Relaxed structures: CoPdNi2Si8

Hydrostatic pressure was applied to CoPdNi2Si8. The atoms and the lattice relaxed at each pressure.

CoPdNi2Si8 (Cm), at 1.5 GPa, relaxed in r2SCAN (VASP):
{"group": "Cm", "cell": {"a": 12.736, "b": 3.815, "c": 6.679, "beta": 99.21}, "sites": [["Co", "2a", 0.0032, 0.5, 0.5096], ["Ni", "2a", 0.2509, 0, 0.7474], ["Ni", "2a", 0.4966, 0.5, 0.9982], ["Pd", "2a", 0.2493, 0.5, 0.2449], ["Si", "2a", 0.0532, 0.5, 0.1892], ["Si", "2a", 0.0629, 0, 0.6866], ["Si", "2a", 0.1793, 0, 0.0415], ["Si", "2a", 0.1848, 0.5, 0.5716], ["Si", "2a", 0.3143, 0.5, 0.9215], ["Si", "2a", 0.3212, 0, 0.4525], ["Si", "2a", 0.438, 0, 0.8124], ["Si", "2a", 0.4462, 0.5, 0.3246]]}

CoPdNi2Si8 (Cm), at 1.5 GPa, relaxed in PBEsol (VASP):
{"group": "Cm", "cell": {"a": 12.744, "b": 3.822, "c": 6.673, "beta": 99.36}, "sites": [["Co", "2a", 0.003, 0.5, 0.509], ["Ni", "2a", 0.2509, 0, 0.7476], ["Ni", "2a", 0.4968, 0.5, 0.9983], ["Pd", "2a", 0.2493, 0.5, 0.2453], ["Si", "2a", 0.0535, 0.5, 0.1892], ["Si", "2a", 0.0626, 0, 0.6862], ["Si", "2a", 0.1797, 0, 0.0427], ["Si", "2a", 0.1847, 0.5, 0.5714], ["Si", "2a", 0.3144, 0.5, 0.9222], ["Si", "2a", 0.321, 0, 0.4517], ["Si", "2a", 0.4384, 0, 0.8123], ["Si", "2a", 0.4459, 0.5, 0.3242]]}

CoPdNi2Si8 (Cm), at 3 GPa, relaxed in r2SCAN (VASP):
{"group": "Cm", "cell": {"a": 12.699, "b": 3.803, "c": 6.66, "beta": 99.18}, "sites": [["Co", "2a", 0.0031, 0.5, 0.5095], ["Ni", "2a", 0.2509, 0, 0.7475], ["Ni", "2a", 0.4966, 0.5, 0.9982], ["Pd", "2a", 0.2493, 0.5, 0.2448], ["Si", "2a", 0.0532, 0.5, 0.1892], ["Si", "2a", 0.0629, 0, 0.6867], ["Si", "2a", 0.1793, 0, 0.0416], ["Si", "2a", 0.1848, 0.5, 0.5715], ["Si", "2a", 0.3144, 0.5, 0.9215], ["Si", "2a", 0.3212, 0, 0.4525], ["Si", "2a", 0.438, 0, 0.8124], ["Si", "2a", 0.4462, 0.5, 0.3246]]}

CoPdNi2Si8 (Cm), at 3 GPa, relaxed in PBEsol (VASP):
{"group": "Cm", "cell": {"a": 12.707, "b": 3.81, "c": 6.654, "beta": 99.34}, "sites": [["Co", "2a", 0.003, 0.5, 0.509], ["Ni", "2a", 0.2509, 0, 0.7475], ["Ni", "2a", 0.4968, 0.5, 0.9983], ["Pd", "2a", 0.2493, 0.5, 0.2452], ["Si", "2a", 0.0535, 0.5, 0.1892], ["Si", "2a", 0.0626, 0, 0.6863], ["Si", "2a", 0.1797, 0, 0.0426], ["Si", "2a", 0.1847, 0.5, 0.5714], ["Si", "2a", 0.3144, 0.5, 0.9222], ["Si", "2a", 0.3209, 0, 0.4518], ["Si", "2a", 0.4384, 0, 0.8124], ["Si", "2a", 0.4458, 0.5, 0.3241]]}

CoPdNi2Si8 (Cm), at 6 GPa, relaxed in r2SCAN (VASP):
{"group": "Cm", "cell": {"a": 12.632, "b": 3.782, "c": 6.626, "beta": 99.16}, "sites": [["Co", "2a", 0.0031, 0.5, 0.5095], ["Ni", "2a", 0.2509, 0, 0.7475], ["Ni", "2a", 0.4966, 0.5, 0.9983], ["Pd", "2a", 0.2493, 0.5, 0.2448], ["Si", "2a", 0.0533, 0.5, 0.1892], ["Si", "2a", 0.0629, 0, 0.6868], ["Si", "2a", 0.1793, 0, 0.0416], ["Si", "2a", 0.1848, 0.5, 0.5714], ["Si", "2a", 0.3144, 0.5, 0.9216], ["Si", "2a", 0.3212, 0, 0.4525], ["Si", "2a", 0.438, 0, 0.8125], ["Si", "2a", 0.4461, 0.5, 0.3244]]}

CoPdNi2Si8 (Cm), at 6 GPa, relaxed in PBEsol (VASP):
{"group": "Cm", "cell": {"a": 12.636, "b": 3.788, "c": 6.62, "beta": 99.31}, "sites": [["Co", "2a", 0.003, 0.5, 0.509], ["Ni", "2a", 0.2509, 0, 0.7475], ["Ni", "2a", 0.4968, 0.5, 0.9984], ["Pd", "2a", 0.2493, 0.5, 0.2451], ["Si", "2a", 0.0535, 0.5, 0.1892], ["Si", "2a", 0.0626, 0, 0.6865], ["Si", "2a", 0.1796, 0, 0.0425], ["Si", "2a", 0.1847, 0.5, 0.5712], ["Si", "2a", 0.3145, 0.5, 0.9222], ["Si", "2a", 0.3209, 0, 0.4518], ["Si", "2a", 0.4383, 0, 0.8124], ["Si", "2a", 0.4458, 0.5, 0.324]]}
